Tetragonal HfCdZn4 from first principles

HfCdZn4 was built from HfAgZn4 (P4/mmm) by replacing Ag by Cd.

We optimised the atoms and lattice with plane-wave r2SCAN in our DFT code, keeping the symmetry. For comparison we relaxed it with PBEsol (our DFT code).

Computing times, on virtual CPUs of a shared AMD EPYC server
Method | k-points | One run
r2SCAN (our DFT code) | 12×12×4 | 59 s on 1 CPU
PBEsol (our DFT code) | 12×12×4 | 36 s on 1 CPU
SCAN (VASP) | 12×12×4 | not given
HSE06 (our DFT code) | 10×10×3 | 42 s on 4 CPUs
HSE12 (our DFT code) | 10×10×3 | 44 s on 4 CPUs
One run is the wall time to compute the 6-atom cell from scratch, at fixed geometry with those k-points, plus any analysis of its bands, orbitals and charges, which differs between methods.

The plasma energy is the unscreened one, from the bands' slopes on the Fermi surface, which was sampled on a fine grid of its own, and not on the k-mesh. It is not the plasmon's energy, which is shifted by transitions between bands. Among metals that have been measured, Drude fits to optical data mostly come within 10% of such values for simple and noble metals. They are up to about 40% lower for transition metals and their compounds, and lower still for strongly correlated ones. The mean over directions is a root mean square. Spin-orbit coupling can matter with Hf: in tests on metals with 5d elements, it lowered the plasma energy by 5% typically and 17% at most. The product ρλ of resistivity and mean free path follows from the Fermi surface alone, which was sampled on a fine grid of its own, and not on the k-mesh. It assumes one mean free path λ for all electrons, and gives neither ρ nor λ by itself. The smaller it is, the less resistivity a thin film's or wire's surfaces add. As a guide to real films it is rough: among metals that have been measured, fits to resistivity against thickness match it for some, and are larger for most, at times tenfold. The mean over directions is a harmonic one. Spin-orbit coupling can matter with Hf: in tests on W and Pt, it raised ρλ by 10 to 25%.

Property | Method and value
Formation energy (eV/atom) | r2SCAN gives −0.052, PBEsol gives −0.057
Volume per atom (Å³) | r2SCAN gives 16.41, PBEsol gives 16.10
Drude plasma energy (mean over directions), in eV | r2SCAN gives 5.29, PBEsol gives 5.17
Resistivity times mean free path, ρλ (mean over directions), in 10⁻¹⁶ Ω m² | r2SCAN gives 14.7, PBEsol gives 14.1

It has no band gap in r2SCAN. It has none in HSE06 or HSE12 either.

At 0 K, PBEsol finds an imaginary vibration in a supercell of 192 atoms, which may only come from too few k-points.

The crystal is tetragonal (P4/mmm). Its primitive cell in fractional coordinates:
a, b, c = 3.085, 3.085, 10.348 Å; α, β, γ = 90°, 90°, 90°
Zn 0 0 0.3177
Zn 0 0 0.6823
Zn 0.5 0.5 0.1795
Zn 0.5 0.5 0.8205
Cd 0.5 0.5 0.5
Hf 0 0 0